Relaxed structures: PtPd4Ni4

Films of PtPd4Ni4 were cut with (100) or (110) faces. Each has the bulk's composition, and bare surfaces. Indices refer to the conventional cell of the ordered crystal (I4/mmm). The in-plane lattice was held at the bulk's, and all atoms relaxed.

The (100) surface of PtPd4Ni4 (I4/mmm), 8.0 Å film, spin-polarized, relaxed in PBEsol:
18
Lattice="7.9843 0 0 0 3.6503 0 0 0 19.7659" pbc="T T F"
Pd 0 0 6.533
Ni 2.699 0 6.771
Ni 5.286 0 6.771
Pt 3.992 1.825 7.792
Pd 1.366 1.825 7.901
Pd 6.618 1.825 7.901
Ni 2.67 0 9.204
Ni 5.314 0 9.204
Pd 0 0 9.305
Pd 3.992 1.825 10.461
Ni 1.322 1.825 10.562
Ni 6.662 1.825 10.562
Pd 2.626 0 11.865
Pd 5.358 0 11.865
Pt 0 0 11.974
Ni 1.294 1.825 12.995
Ni 6.691 1.825 12.995
Pd 3.992 1.825 13.233

The (110) surface of PtPd4Ni4 (I4/mmm), 11.3 Å film, spin-polarized, relaxed in PBEsol:
18
Lattice="5.9334 -0.0023 0 -1.1215 3.4738 0 0 0 22.3995" pbc="T T F"
Pd 3.617 1.168 6.515
Pd 1.195 2.304 6.515
Ni 0 0 6.686
Ni 1.802 0.582 8.356
Pt -0.561 1.737 8.374
Ni 3.009 2.89 8.356
Ni 0 0 10.246
Pd 3.621 1.169 10.219
Pd 1.191 2.302 10.219
Pd 1.752 0.566 12.18
Ni -0.561 1.737 12.154
Pd 3.06 2.906 12.18
Pt 0 0 14.026
Ni 3.57 1.153 14.043
Ni 1.242 2.319 14.043
Ni -0.561 1.737 15.713
Pd 1.756 0.567 15.884
Pd 3.056 2.905 15.884
